Relaxed structures: Ti6TaCo5

One point defect at a time was put into Ti6TaCo5: Ti vacancy (next to 7 Co, 1 Ta and 6 Ti); Co vacancy (site 1 of 3). The perfect cell has 24 atoms. Its lattice was held, and the atoms relaxed.

A neutral Ti vacancy (next to 7 Co, 1 Ta and 6 Ti) in Ti6TaCo5 (Immm), 24-atom cell, spin-polarized, relaxed in PBEsol:
23
Lattice="-2.101 -3.0143 6.2974 2.101 3.0143 6.2974 -4.202 6.0286 0" pbc="T T T"
Co -2.106 2.963 0.131
Ti -2.092 4.502 2.101
Co -4.133 6.095 2.087
Ti -2.264 1.523 2.271
Ti 0.004 1.565 4.121
Ti -4.183 4.654 4.111
Co -2.01 -0.036 4.197
Co -2.032 3.11 4.165
Co -2.139 6.021 4.17
Ta -4.229 2.845 5.987
Ti -2.071 1.396 6.252
Ta 0.005 3.023 6.328
Ti -2.139 4.533 6.296
Ti -2.15 7.409 6.292
Ti -2.067 -1.48 6.357
Co -4.207 5.977 6.369
Co -2.181 2.904 8.303
Co -2.095 0.008 8.435
Co -2.117 6.076 8.429
Ti -0.013 1.476 8.481
Ti -4.069 4.524 8.526
Co -0.041 0.063 10.474
Ti -2.094 1.711 10.504

A neutral Co vacancy (site 1 of 3) in Ti6TaCo5 (Immm), 24-atom cell, spin-polarized, relaxed in PBEsol:
{"group": "C2/m", "cell": {"a": 7.349, "b": 12.595, "c": 7.349, "beta": 110.25}, "sites": [["Co", "2b", 0, 0.5, 0], ["Co", "4g", 0, 0.1698, 0], ["Co", "4h", 0, 0.3302, 0.5], ["Co", "8j", 0.2432, 0.3266, 0.2458], ["Ta", "4i", 0.2471, 0.5, 0.7517], ["Ti", "4i", 0.1264, 0, 0.8643], ["Ti", "4i", 0.137, 0.5, 0.3722], ["Ti", "8j", 0.1202, 0.1681, 0.3803], ["Ti", "8j", 0.1232, 0.3296, 0.8766]]}
